Relaxed structures: Sc2MnFeO6

In Sc2MnFeO6, every Mn atom was replaced by Cr, Co or Ni. Each began in the structure of Sc2MnFeO6, and the atoms and the lattice relaxed within its symmetry.

Sc2MnFeO6 (R3), spin-polarized, unstable to distortion according to a learned potential, relaxed in PBE (Quantum ESPRESSO):
{"group": "R3", "cell": {"a": 5.195, "c": 13.991}, "sites": [["Fe", "3a", 0, 0, 0.7781], ["Mn", "3a", 0, 0, 0.2867], ["O", "9b", 0.0107, 0.6381, 0.5517], ["O", "9b", 0.0169, 0.3032, 0.3813], ["Sc", "3a", 0, 0, 0.4933], ["Sc", "3a", 0, 0, 0.9887]]}
